Computed properties of Sr2PtAuGa12 (I4/mmm)

This crystal was modelled from SrPtAl6 (P4/mmm) by replacing 50% of the Pt by Au in an ordered pattern, then replacing Al by Ga.

How was it computed?
r2SCAN: meta-GGA DFT, gave the structure
PBEsol: plane-wave DFT, relaxed for itself
PET-OMAD-S: machine-learned potential, relaxed for itself

Computing times, on virtual CPUs of a shared AMD EPYC server
Method | k-points | One run
r2SCAN | 5×5×5 | 84 s on 1 CPU
PBEsol | 5×5×5 | 44 s on 1 CPU
r2SCAN+SOC | 5×5×5 | 1.8 min on 4 CPUs
HSE03 | 5×5×5 | 2.7 min on 12 CPUs
PET-OMAD-S | n/a | under 1 s on 1 CPU
One run is the wall time to compute the 16-atom cell from scratch, at fixed geometry with those k-points, plus any analysis of its bands, orbitals and charges, which differs between methods.

r2SCAN: This metal's shear constants change too much with the k-mesh or smearing to give. The density of states is a broadened average over interpolated bands, and can be 20% or more from the value at the Fermi level itself.

What does the calculation predict?
Property | r2SCAN | PBEsol | PET-OMAD-S
Formation energy (eV/atom) | −0.479 | −0.455 | −0.438
Volume per atom (Å³) | 19.74 | 19.42 | 19.49
Bulk modulus (GPa) | 73 | 73 | 67
Density of states within 0.4 eV of E_F (states/eV per atom) | 0.26 | 0.28 | n/a

It has no band gap in r2SCAN. It has none in HSE03 either.

What is known of its stability?
At 0 K, PBEsol finds no imaginary vibration at the zone centre.

Where are the atoms?
The crystal is tetragonal (I4/mmm). Its primitive cell in POSCAR format:
Sr2PtAuGa12
1.0
-4.4261 4.4261 0
-4.4261 -4.4261 0
4.4261 0 8.0599
Ga Sr Au Pt
12 2 1 1
Direct
0.0769 0.5769 0.1538
0.5769 0.0769 0.1538
0.4231 0.9231 0.8462
0.9231 0.4231 0.8462
0.4198 0.9077 0.3275
0.9077 0.4198 0.3275
0.5923 0.0802 0.6725
0.0802 0.5923 0.6725
0.9077 0.9077 0.3275
0.4198 0.4198 0.3275
0.0802 0.0802 0.6725
0.5923 0.5923 0.6725
0.003 0.003 0.006
0.497 0.497 0.994
0.25 0.25 0.5
0.75 0.75 0.5